Relaxed structures: Mg3Cd2O5

Biaxial strain was applied to Mg3Cd2O5 in the (001) plane. Positive strain is tensile. Indices refer to the conventional cell of the ordered crystal (Immm). The atoms and the rest of the lattice relaxed, so that the only stress is the imposed one.

Mg3Cd2O5 (Immm), relaxed in PBEsol:
{"group": "Immm", "cell": {"a": 3.088, "b": 4.437, "c": 15.862}, "sites": [["Cd", "4i", 0, 0, 0.1976], ["Mg", "2a", 0, 0, 0], ["Mg", "4i", 0, 0, 0.4074], ["O", "2d", 0, 0.5, 0], ["O", "4j", 0, 0.5, 0.1859], ["O", "4j", 0, 0.5, 0.4112]]}

Mg3Cd2O5 (Immm), +1% biaxial strain in the (001) plane, relaxed in PBEsol:
{"group": "Immm", "cell": {"a": 3.119, "b": 4.481, "c": 15.747}, "sites": [["Cd", "4i", 0, 0, 0.1978], ["Mg", "2a", 0, 0, 0], ["Mg", "4i", 0, 0, 0.4069], ["O", "2d", 0, 0.5, 0], ["O", "4j", 0, 0.5, 0.1864], ["O", "4j", 0, 0.5, 0.4108]]}

Mg3Cd2O5 (Immm), +2% biaxial strain in the (001) plane, relaxed in PBEsol:
{"group": "Immm", "cell": {"a": 3.15, "b": 4.526, "c": 15.64}, "sites": [["Cd", "4i", 0, 0, 0.198], ["Mg", "2a", 0, 0, 0], ["Mg", "4i", 0, 0, 0.4065], ["O", "2d", 0, 0.5, 0], ["O", "4j", 0, 0.5, 0.1868], ["O", "4j", 0, 0.5, 0.4105]]}

Mg3Cd2O5 (Immm), +3% biaxial strain in the (001) plane, relaxed in PBEsol:
{"group": "Immm", "cell": {"a": 3.181, "b": 4.57, "c": 15.541}, "sites": [["Cd", "4i", 0, 0, 0.1982], ["Mg", "2a", 0, 0, 0], ["Mg", "4i", 0, 0, 0.4061], ["O", "2d", 0, 0.5, 0], ["O", "4j", 0, 0.5, 0.1873], ["O", "4j", 0, 0.5, 0.4101]]}

Mg3Cd2O5 (Immm), +3% biaxial strain in the (001) plane, other dimensions held, relaxed in PBEsol:
{"group": "Immm", "cell": {"a": 3.181, "b": 4.57, "c": 15.862}, "sites": [["Cd", "4i", 0, 0, 0.1977], ["Mg", "2a", 0, 0, 0], ["Mg", "4i", 0, 0, 0.4064], ["O", "2d", 0, 0.5, 0], ["O", "4j", 0, 0.5, 0.1872], ["O", "4j", 0, 0.5, 0.4104]]}
